Crystal record: RbSnSb (R3m)

The starting structure is a calculated one from the Alexandria database (agm005612059).

How was it computed?
VASP relaxed the cell in r2SCAN, with PBE PAW potentials (Rb_sv, Sn_d, Sb), a 450 eV cutoff, Gaussian smearing of 0.02 eV. That geometry also served for the hybrid HSE06 (VASP).

Computing times, on virtual CPUs of a shared Intel Xeon server
Method | k-points | One run
r2SCAN (VASP) | 7×7×7 | not given
SCAN (GPAW) | 7×7×7 | 5.9 min on 2 CPUs
mBEEF (VASP) | 7×7×7 | not given
HSE06 (VASP) | 4×4×4 | not given
HSE12s (VASP) | 4×4×4 | not given
One run is the wall time to compute the 3-atom cell from scratch, at fixed geometry with those k-points, plus any analysis of its bands, orbitals and charges, which differs between methods.

Spin-orbit coupling is left out of the gap, though the crystal holds Sb. A mobility here is the drift mobility that phonons alone allow, with no impurities, defects or alloy disorder; a Hall mobility can be 0.6 to 2 times that. It is from the Boltzmann equation at the r2SCAN geometry, with bands fitted to a separate HSE06 run and spin–orbit coupling added. The phonons and couplings are PBEsol's, as the program for them takes no meta-GGA. The phonons are adjusted to match the speeds of sound and zone-centre vibrations of r2SCAN (VASP), and PBEsol's permittivity is lowered by a rule tuned to measured ones. In tests with r2SCAN the mobility was 0.7 to 1.2 times the highest measured one for the purest crystals (Si, Ge, GaAs and InP). Across 33 crystals this ratio was typically 1.3, as it was with PBEsol, and between 0.8 and 5 in four cases out of five. A change of under about 10% can be numerical.

Where are the atoms?
The crystal is trigonal, R3m (No. 160, hexagonal axes), with a = 4.431 Å, c = 20.833 Å. Its sites are Rb 3a (0, 0, 0.9999); Sn 3a (0, 0, 0.1989); Sb 3a (0, 0, 0.7975).

What does the calculation predict?
Property | Method and value
Band gap (eV) | r2SCAN gives 0.54, HSE06 gives 0.69
Formation energy (eV/atom) | r2SCAN gives −0.427
Volume per atom (Å³) | r2SCAN gives 39.36
Electron mobility at 300 K (mean over directions), in cm²/(V s) | r2SCAN gives 2617

In r2SCAN the valence edge is mainly Sb p and Sn p; the conduction edge is mainly Sn p and Sb s. Local-orbital vdW-DF2 in the program SIESTA disagrees on the volume per atom, giving 43.47 Å³. All-electron LDA (VWN) in the program FLEUR disagrees on the band gap, giving 0.20 eV.

What is known of its stability?
At 0 K, r2SCAN finds no imaginary vibration at the zone centre.